Crystal record: Si5GeP8 (R-3m)

Si5GeP8 was modelled from Ge3N4 (Fd-3m) by replacing N by P, then replacing 83.3% of the Ge by Si in an ordered pattern.

The geometry is from r2SCAN (500 eV cutoff) under symmetry constraints. Values from the hybrid HSE06 and PBEsol follow a separate relaxation.

Computing times, on virtual CPUs of a shared AMD EPYC server
Method | k-points | One run
r2SCAN | 6×6×6 | 51 s on 1 CPU
PBEsol | 6×6×6 | 32 s on 1 CPU
r2SCAN+rVV10 | 6×6×6 | 35 s on 1 CPU
HSE06 | 6×6×6 | 63 s on 6 CPUs
One run is the wall time to compute the 14-atom cell from scratch, at fixed geometry with those k-points, plus any analysis of its bands, orbitals and charges, which differs between methods.

The formation energy's elemental references include orthorhombic P. HSE06 tends to make a metal's bands too wide and its moments too large, so a GGA is often nearer to measurement. The density of states is a broadened average over interpolated bands, and can be 20% or more from the value at the Fermi level itself.

Formation energy (eV/atom): r2SCAN gives 0.055, HSE06 gives 0.065, PBEsol gives 0.003
Volume per atom (Å³): r2SCAN gives 17.39, HSE06 gives 17.23, PBEsol gives 17.20
Bulk modulus (GPa): HSE06 gives 112, PBEsol gives 106
Density of states within 0.4 eV of E_F (states/eV per atom): r2SCAN gives 0.33, HSE06 gives 0.26, PBEsol gives 0.38

It has no band gap in r2SCAN, and the states at the Fermi level are mainly P p. It has none in HSE06 either.

At 0 K, r2SCAN finds no imaginary vibration at the zone centre. In r2SCAN it is unstable against its elements.

The crystal is trigonal (R-3m). Its primitive cell in extended XYZ format, in Å:
14
Lattice="0 4.9759 4.9759 4.9372 0.0387 4.9372 4.9759 4.9759 0" pbc="T T T"
P 8.78 8.773 8.78
P 3.611 3.715 3.611
P 3.611 6.341 6.237
P 8.78 6.147 6.154
P 6.154 6.147 8.78
P 6.237 6.341 3.611
P 6.281 3.671 6.281
P 6.111 8.817 6.111
Si 7.446 7.481 7.446
Si 4.945 5.007 4.945
Si 1.239 1.249 1.239
Si 1.239 3.737 3.727
Si 3.727 3.737 1.239
Ge 3.708 1.268 3.708